Relaxed structures: GaAlP2

Biaxial strain was applied to GaAlP2 in the (001) plane. Positive strain is tensile. Indices refer to the conventional cell of the ordered crystal (Cm). On the cubic axes of the simpler crystal in which Al and Ga aren't told apart, (001) is of the type {311}. The atoms and the rest of the lattice relaxed, so that the only stress is the imposed one.

GaAlP2 (Cm), relaxed in PBE (CP2K):
{"group": "Cm", "cell": {"a": 12.929, "b": 3.901, "c": 6.747, "beta": 100.08}, "sites": [["Al", "2a", 0.2499, 0.5, 0.2521], ["Al", "2a", 0.4998, 0, 0.4983], ["Ga", "2a", 0.0001, 0, 0.9972], ["Ga", "2a", 0.2501, 0, 0.7528], ["P", "2a", 0.0622, 0, 0.6842], ["P", "2a", 0.0628, 0.5, 0.1869], ["P", "2a", 0.3125, 0.5, 0.9404], ["P", "2a", 0.3126, 0, 0.4382]]}

GaAlP2 (Cm), -0.8% biaxial strain in the (001) plane, relaxed in PBEsol (VASP):
{"group": "Cm", "cell": {"a": 12.689, "b": 3.829, "c": 6.712, "beta": 99.68}, "sites": [["Al", "2a", 0.25, 0, 0.7502], ["Al", "2a", 0.4996, 0, 0.5], ["Ga", "2a", 0.2495, 0.5, 0.2494], ["Ga", "2a", 0.5, 0.5, 0.0011], ["P", "2a", 0.1875, 0, 0.0626], ["P", "2a", 0.1879, 0.5, 0.5615], ["P", "2a", 0.4372, 0.5, 0.3117], ["P", "2a", 0.4382, 0, 0.8135]]}

GaAlP2 (Cm), -0.8% biaxial strain in the (001) plane, relaxed in PBE (CP2K):
{"group": "Cm", "cell": {"a": 12.825, "b": 3.87, "c": 6.779, "beta": 99.7}, "sites": [["Al", "2a", 0.2499, 0, 0.748], ["Al", "2a", 0.5, 0, 0.5022], ["Ga", "2a", 0.2497, 0.5, 0.2471], ["Ga", "2a", 0.4997, 0.5, 0.0033], ["P", "2a", 0.1876, 0.5, 0.5613], ["P", "2a", 0.1878, 0, 0.0593], ["P", "2a", 0.4374, 0, 0.8133], ["P", "2a", 0.438, 0.5, 0.3156]]}

GaAlP2 (Cm), +0.8% biaxial strain in the (001) plane, relaxed in PBEsol (VASP):
{"group": "Cm", "cell": {"a": 12.894, "b": 3.891, "c": 6.644, "beta": 100.48}, "sites": [["Al", "2a", 0.2496, 0.5, 0.2503], ["Al", "2a", 0.4999, 0, 0.5005], ["Ga", "2a", 0.2501, 0, 0.751], ["Ga", "2a", 0.4998, 0.5, 0.9994], ["P", "2a", 0.0622, 0.5, 0.1864], ["P", "2a", 0.0631, 0, 0.6874], ["P", "2a", 0.3124, 0, 0.4377], ["P", "2a", 0.313, 0.5, 0.9372]]}

GaAlP2 (Cm), +0.8% biaxial strain in the (001) plane, relaxed in PBE (CP2K):
{"group": "Cm", "cell": {"a": 13.032, "b": 3.933, "c": 6.717, "beta": 100.47}, "sites": [["Al", "2a", 0.2498, 0.5, 0.2523], ["Al", "2a", 0.4996, 0, 0.4986], ["Ga", "2a", 0, 0, 0.9974], ["Ga", "2a", 0.25, 0, 0.7529], ["P", "2a", 0.0623, 0, 0.6838], ["P", "2a", 0.0631, 0.5, 0.1869], ["P", "2a", 0.3126, 0.5, 0.9403], ["P", "2a", 0.3127, 0, 0.4378]]}

GaAlP2 (Cm), +1.6% biaxial strain in the (001) plane, relaxed in PBEsol (VASP):
{"group": "Cm", "cell": {"a": 12.996, "b": 3.922, "c": 6.611, "beta": 100.9}, "sites": [["Al", "2a", 0.2494, 0.5, 0.2505], ["Al", "2a", 0.4996, 0, 0.5008], ["Ga", "2a", 0.2499, 0, 0.7512], ["Ga", "2a", 0.4996, 0.5, 0.9996], ["P", "2a", 0.0625, 0.5, 0.1864], ["P", "2a", 0.0632, 0, 0.687], ["P", "2a", 0.3125, 0, 0.4373], ["P", "2a", 0.3132, 0.5, 0.9371]]}

GaAlP2 (Cm), +1.6% biaxial strain in the (001) plane, relaxed in PBE (CP2K):
{"group": "Cm", "cell": {"a": 13.135, "b": 3.964, "c": 6.685, "beta": 100.85}, "sites": [["Al", "2a", 0.2497, 0.5, 0.2522], ["Al", "2a", 0.4995, 0, 0.499], ["Ga", "2a", 0.2497, 0, 0.7526], ["Ga", "2a", 0.4998, 0.5, 0.9984], ["P", "2a", 0.0622, 0, 0.6837], ["P", "2a", 0.0634, 0.5, 0.1872], ["P", "2a", 0.3128, 0.5, 0.9397], ["P", "2a", 0.3129, 0, 0.4371]]}

GaAlP2 (Cm), +1.6% biaxial strain in the (001) plane, other dimensions held, relaxed in PBEsol (VASP):
{"group": "Cm", "cell": {"a": 12.996, "b": 3.922, "c": 6.681, "beta": 100.23}, "sites": [["Al", "2a", 0.2495, 0.5, 0.2505], ["Al", "2a", 0.4998, 0, 0.5008], ["Ga", "2a", 0.25, 0, 0.7511], ["Ga", "2a", 0.4997, 0.5, 0.9996], ["P", "2a", 0.0623, 0.5, 0.1864], ["P", "2a", 0.0631, 0, 0.6872], ["P", "2a", 0.3125, 0, 0.4373], ["P", "2a", 0.313, 0.5, 0.9371]]}

GaAlP2 (Cm), +1.6% biaxial strain in the (001) plane, other dimensions held, relaxed in PBE (CP2K):
{"group": "Cm", "cell": {"a": 13.135, "b": 3.964, "c": 6.751, "beta": 100.24}, "sites": [["Al", "2a", 0.2497, 0.5, 0.2526], ["Al", "2a", 0.4996, 0, 0.4988], ["Ga", "2a", 0.2499, 0, 0.7531], ["Ga", "2a", 0.4999, 0.5, 0.9974], ["P", "2a", 0.0623, 0, 0.6836], ["P", "2a", 0.0631, 0.5, 0.1868], ["P", "2a", 0.3126, 0.5, 0.9402], ["P", "2a", 0.3128, 0, 0.4375]]}
